Relaxed structures: Ba2FeNbO6

One point defect at a time was put into Ba2FeNbO6: O vacancy (next to 1 Fe and 1 Nb); Cu interstitial. The perfect cell has 30 atoms. Its lattice was held, and the atoms relaxed.

A neutral O vacancy (next to 1 Fe and 1 Nb) in Ba2FeNbO6 (P4/mmm), 30-atom cell, spin-polarized, not the ground state, relaxed in r2SCAN:
{"group": "Cmm2", "cell": {"a": 5.704, "b": 17.112, "c": 8.268}, "sites": [["Ba", "2a", 0, 0, 0.2685], ["Ba", "2a", 0, 0, 0.7179], ["Ba", "4e", 0, 0.3303, 0.2714], ["Ba", "4e", 0, 0.3313, 0.7248], ["Fe", "2b", 0, 0.5, 0.4856], ["Fe", "4e", 0, 0.1666, 0.4968], ["Nb", "2b", 0, 0.5, 0.9834], ["Nb", "4e", 0, 0.1671, 0.0032], ["O", "2b", 0, 0.5, 0.7655], ["O", "4c", 0.25, 0.25, 0.505], ["O", "4c", 0.25, 0.25, 0.9962], ["O", "4e", 0, 0.1595, 0.7678], ["O", "4e", 0, 0.1688, 0.2385], ["O", "8f", 0.2432, 0.4189, 0.0178], ["O", "8f", 0.2436, 0.4191, 0.4904]]}

A neutral Cu interstitial in Ba2FeNbO6 (P4/mmm), 30-atom cell, spin-polarized, not the ground state, relaxed in r2SCAN:
31
Lattice="0 0 -5.7042 -8.2683 0 0 0 8.5562 2.8521" pbc="T T T"
O -8.256 1.294 -4.509
O -4.122 1.429 -4.251
O -8.256 4.246 -4.27
Nb -8.256 0.011 -2.999
Ba -5.994 2.845 -2.88
Ba -2.251 2.845 -2.88
Fe -4.122 5.629 -2.867
Nb -8.256 5.693 -2.879
O -6.306 5.693 -2.873
O -1.938 5.693 -2.873
O -6.315 0.002 -2.838
O -1.929 0.002 -2.838
Ba -5.765 8.497 -2.782
Ba -2.479 8.497 -2.782
O -8.256 1.714 -1.772
O -4.122 1.418 -1.411
O -4.122 4.256 -1.447
O -8.256 4.395 -1.383
O -8.256 7.094 -1.419
O -4.122 7.093 -1.379
Cu -8.256 0.311 -0.502
Nb -8.256 2.968 -0.081
O -6.32 2.831 -0.029
O -1.924 2.831 -0.029
Fe -4.122 2.872 -0.016
Ba -6.002 5.713 -0.009
Ba -2.242 5.713 -0.009
Fe -4.122 8.553 0.05
O -4.122 4.266 1.388
O -4.122 7.098 1.435
O -8.256 7.162 1.426

A neutral Cu interstitial in Ba2FeNbO6 (P4/mmm), 30-atom cell, spin-polarized, not the ground state, relaxed in PBEsol:
31
Lattice="0 0 -5.6348 -8.2034 0 0 0 8.4523 2.8174" pbc="T T T"
O -8.192 1.283 -4.455
O -4.09 1.416 -4.197
O -8.192 4.179 -4.202
Nb -8.192 0.01 -2.956
O -6.25 0.005 -2.798
O -1.93 0.005 -2.798
Ba -5.938 2.81 -2.846
Ba -2.242 2.81 -2.846
Nb -8.192 5.622 -2.845
O -6.239 5.624 -2.842
Fe -4.09 5.559 -2.834
O -1.941 5.624 -2.842
Ba -5.714 8.393 -2.745
Ba -2.466 8.393 -2.745
O -8.192 1.712 -1.773
O -4.09 1.407 -1.394
O -4.09 4.202 -1.43
O -8.192 4.36 -1.351
O -8.192 7.002 -1.398
O -4.09 6.998 -1.357
Cu -8.192 0.318 -0.495
Nb -8.192 2.923 -0.079
O -6.256 2.793 -0.034
Fe -4.09 2.835 -0.018
O -1.924 2.793 -0.034
Ba -5.95 5.64 -0.011
Ba -2.229 5.64 -0.011
Fe -4.09 8.45 0.052
O -4.09 4.212 1.365
O -4.09 7.006 1.416
O -8.192 7.074 1.399
